Relaxed structures: InAl2Sb3

Shear strain was applied to InAl2Sb3 between [010] and [100]. The strain is the decrease of the right angle between them, in hundredths of a radian. Indices refer to the conventional cell of the ordered crystal (Imm2). On the cubic axes of the simpler crystal in which Al and In aren't told apart, [010] is of the type <110> and [100] is of the type <110>. Only the atoms relaxed in the strained cells.

InAl2Sb3 (Imm2), +0.75% shear strain between [010] and [100], relaxed in r2SCAN (VASP):
{"group": "C2", "cell": {"a": 14.052, "b": 6.303, "c": 4.457, "beta": 108.06}, "sites": [["Al", "4c", 0.1684, 0.5003, 0.6685], ["In", "2a", 0, 0.9991, 0], ["Sb", "2b", 0, 0.2714, 0.5], ["Sb", "4c", 0.1735, 0.7395, 0.1736]]}

InAl2Sb3 (Imm2), +0.75% shear strain between [010] and [100], relaxed in PBEsol (VASP):
{"group": "C2", "cell": {"a": 14.004, "b": 6.276, "c": 4.445, "beta": 108.08}, "sites": [["Al", "4c", 0.1683, 0.5005, 0.6684], ["In", "2a", 0, 0.9991, 0], ["Sb", "2b", 0, 0.2703, 0.5], ["Sb", "4c", 0.1731, 0.7398, 0.1732]]}

InAl2Sb3 (Imm2), +0.75% shear strain between [010] and [100], relaxed in LDA (CP2K):
{"group": "C2", "cell": {"a": 13.86, "b": 6.213, "c": 4.399, "beta": 108.07}, "sites": [["Al", "4c", 0.1683, 0.5005, 0.6685], ["In", "2a", 0, 0.9989, 0], ["Sb", "2b", 0, 0.2711, 0.5], ["Sb", "4c", 0.1735, 0.7395, 0.1736]]}

InAl2Sb3 (Imm2), +1.5% shear strain between [010] and [100], relaxed in r2SCAN (VASP):
{"group": "C2", "cell": {"a": 14.021, "b": 6.303, "c": 4.457, "beta": 107.67}, "sites": [["Al", "4c", 0.1684, 0.5003, 0.6687], ["In", "2a", 0, 0.9991, 0], ["Sb", "2b", 0, 0.2714, 0.5], ["Sb", "4c", 0.1735, 0.7395, 0.1736]]}

InAl2Sb3 (Imm2), +1.5% shear strain between [010] and [100], relaxed in PBEsol (VASP):
{"group": "C2", "cell": {"a": 13.973, "b": 6.276, "c": 4.445, "beta": 107.69}, "sites": [["Al", "4c", 0.1683, 0.5005, 0.6686], ["In", "2a", 0, 0.9991, 0], ["Sb", "2b", 0, 0.2703, 0.5], ["Sb", "4c", 0.1731, 0.7398, 0.1733]]}

InAl2Sb3 (Imm2), +1.5% shear strain between [010] and [100], relaxed in LDA (CP2K):
{"group": "C2", "cell": {"a": 13.828, "b": 6.213, "c": 4.399, "beta": 107.69}, "sites": [["Al", "4c", 0.1683, 0.5005, 0.6687], ["In", "2a", 0, 0.9989, 0], ["Sb", "2b", 0, 0.2711, 0.5], ["Sb", "4c", 0.1735, 0.7395, 0.1737]]}

InAl2Sb3 (Imm2), +2.25% shear strain between [010] and [100], relaxed in r2SCAN (VASP):
{"group": "C2", "cell": {"a": 13.99, "b": 6.303, "c": 4.457, "beta": 107.28}, "sites": [["Al", "4c", 0.1684, 0.5003, 0.6689], ["In", "2a", 0, 0.9991, 0], ["Sb", "2b", 0, 0.2714, 0.5], ["Sb", "4c", 0.1735, 0.7395, 0.1737]]}

InAl2Sb3 (Imm2), +2.25% shear strain between [010] and [100], relaxed in PBEsol (VASP):
{"group": "C2", "cell": {"a": 13.941, "b": 6.276, "c": 4.445, "beta": 107.3}, "sites": [["Al", "4c", 0.1683, 0.5005, 0.6688], ["In", "2a", 0, 0.9991, 0], ["Sb", "2b", 0, 0.2703, 0.5], ["Sb", "4c", 0.1731, 0.7398, 0.1734]]}

InAl2Sb3 (Imm2), +2.25% shear strain between [010] and [100], relaxed in LDA (CP2K):
{"group": "C2", "cell": {"a": 13.797, "b": 6.213, "c": 4.399, "beta": 107.3}, "sites": [["Al", "4c", 0.1683, 0.5005, 0.6689], ["In", "2a", 0, 0.9989, 0], ["Sb", "2b", 0, 0.2712, 0.5], ["Sb", "4c", 0.1735, 0.7395, 0.1738]]}
